YLa2O4Cl (P4/mmm)

This crystal was modelled from SmBi2O4Cl (P4/mmm) by replacing Bi by La, then replacing Sm by Y.

How was it computed?
Our DFT code relaxed the cell in PBEsol, with our DFT code's soft PAW datasets, plane waves to 420 eV, Gaussian smearing of 0.1 eV. A copy was also relaxed with the hybrid HSE06 (our DFT code), the machine-learned potential SevenNet-l3i5 and r2SCAN (VASP).

Computing times, on virtual CPUs of a shared AMD EPYC server
Method | k-points | One run
PBEsol (our DFT code) | 9×9×4 | 28 s on 1 CPU
r2SCAN (VASP) | 9×9×4 | not given
HSE06 (our DFT code) | 9×9×4 | 2.4 min on 6 CPUs
HSE12s (our DFT code) | 9×9×4 | 2 min on 8 CPUs
SevenNet-l3i5 | n/a | under 1 s on 1 CPU
One run is the wall time to compute the 8-atom cell from scratch, at fixed geometry with those k-points, plus any analysis of its bands, orbitals and charges, which differs between methods.

A machine-learned potential finds that this structure, once disturbed, distorts and gains at least 14 meV per atom.

What does the calculation predict?
Band gap (eV): PBEsol gives 2.59, HSE06 gives 3.88, r2SCAN gives 3.07
Formation energy (eV/atom): PBEsol gives −3.325, HSE06 gives −3.399, SevenNet-l3i5 gives −3.275, r2SCAN gives −3.615
Volume per atom (Å³): PBEsol gives 17.71, HSE06 gives 18.40, SevenNet-l3i5 gives 18.96, r2SCAN gives 18.20
Harmonic-mean electron mass (m_e): PBEsol gives 0.603, HSE06 gives 0.593
Highest TO phonon at Γ (cm⁻¹): PBEsol gives 552, SevenNet-l3i5 gives 529

In PBEsol the gap is indirect; the valence edge is mainly O p; the conduction edge is mainly La s and La d.

What is known of its stability?
At 0 K, PBEsol finds almost no stiffness against one strain.

Where are the atoms?
data_YLa2O4Cl
_symmetry_space_group_name_H-M 'P4/mmm'
_symmetry_Int_Tables_number 123
_cell_length_a 3.954
_cell_length_b 3.954
_cell_length_c 9.059
_cell_angle_alpha 90
_cell_angle_beta 90
_cell_angle_gamma 90
loop_
_atom_site_label
_atom_site_fract_x
_atom_site_fract_y
_atom_site_fract_z
O1 0 0.5 0.1494
Cl1 0 0 0.5
Y1 0 0 0
La1 0.5 0.5 0.2687

La has 4 Cl at 3.49 and 4 O at 2.25 Å; Y has 8 O at 2.40 Å.